Relaxed structures: Zn2SnO4

In Zn2SnO4, every Zn atom was replaced by Mg or Cd. Each began in the structure of Zn2SnO4, and the atoms and the lattice relaxed within its symmetry.

Zn2SnO4 (Imma), relaxed in r2SCAN (VASP):
{"group": "Imma", "cell": {"a": 6.005, "b": 6.247, "c": 8.696}, "sites": [["O", "8h", 0, 0.0169, 0.7347], ["O", "8i", 0.2334, 0.25, 0.5008], ["Sn", "4b", 0, 0, 0.5], ["Zn", "4d", 0.25, 0.25, 0.75], ["Zn", "4e", 0, 0.25, 0.1413]]}

Zn2SnO4 (Imma), relaxed in LDA (CP2K):
{"group": "Imma", "cell": {"a": 5.924, "b": 6.192, "c": 8.601}, "sites": [["O", "8h", 0, 0.0171, 0.735], ["O", "8i", 0.2341, 0.25, 0.5014], ["Sn", "4b", 0, 0, 0.5], ["Zn", "4d", 0.25, 0.25, 0.75], ["Zn", "4e", 0, 0.25, 0.1419]]}

Mg2SnO4 (Imma), relaxed in LDA (CP2K):
{"group": "Imma", "cell": {"a": 6.013, "b": 6.184, "c": 8.558}, "sites": [["Mg", "4c", 0.25, 0.25, 0.25], ["Mg", "4e", 0, 0.25, 0.8621], ["O", "8h", 0, 0.0191, 0.2655], ["O", "8i", 0.2323, 0.25, 0.4959], ["Sn", "4b", 0, 0, 0.5]]}

Cd2SnO4 (Imma), relaxed in r2SCAN (VASP):
{"group": "Imma", "cell": {"a": 6.43, "b": 6.477, "c": 9.504}, "sites": [["Cd", "4d", 0.25, 0.25, 0.75], ["Cd", "4e", 0, 0.25, 0.139], ["O", "8h", 0, 0.0096, 0.7143], ["O", "8i", 0.2168, 0.25, 0.5006], ["Sn", "4b", 0, 0, 0.5]]}

Cd2SnO4 (Imma), relaxed in LDA (CP2K):
{"group": "Imma", "cell": {"a": 6.331, "b": 6.421, "c": 9.421}, "sites": [["Cd", "4d", 0.25, 0.25, 0.75], ["Cd", "4e", 0, 0.25, 0.1404], ["O", "8h", 0, 0.0101, 0.714], ["O", "8i", 0.2179, 0.25, 0.5011], ["Sn", "4b", 0, 0, 0.5]]}

Cd2SnO4 (Imma), held on the lattice of Zn2SnO4, relaxed in r2SCAN (VASP):
{"group": "Imma", "cell": {"a": 6.007, "b": 6.247, "c": 8.696}, "sites": [["Cd", "4d", 0.25, 0.25, 0.75], ["Cd", "4e", 0, 0.25, 0.1322], ["O", "8h", 0, 0.0069, 0.7242], ["O", "8i", 0.2176, 0.25, 0.5001], ["Sn", "4b", 0, 0, 0.5]]}

Cd2SnO4 (Imma), held on the lattice of Zn2SnO4, relaxed in PBE (Quantum ESPRESSO):
{"group": "Imma", "cell": {"a": 6.089, "b": 6.319, "c": 8.81}, "sites": [["Cd", "4d", 0.25, 0.25, 0.75], ["Cd", "4e", 0, 0.25, 0.1338], ["O", "8h", 0, 0.008, 0.7239], ["O", "8i", 0.2187, 0.25, 0.4997], ["Sn", "4b", 0, 0, 0.5]]}

Cd2SnO4 (Imma), held on the lattice of Zn2SnO4, relaxed in LDA (CP2K):
{"group": "Imma", "cell": {"a": 5.926, "b": 6.19, "c": 8.601}, "sites": [["Cd", "4d", 0.25, 0.25, 0.75], ["Cd", "4e", 0, 0.25, 0.1341], ["O", "8h", 0, 0.0074, 0.7231], ["O", "8i", 0.2175, 0.25, 0.4999], ["Sn", "4b", 0, 0, 0.5]]}
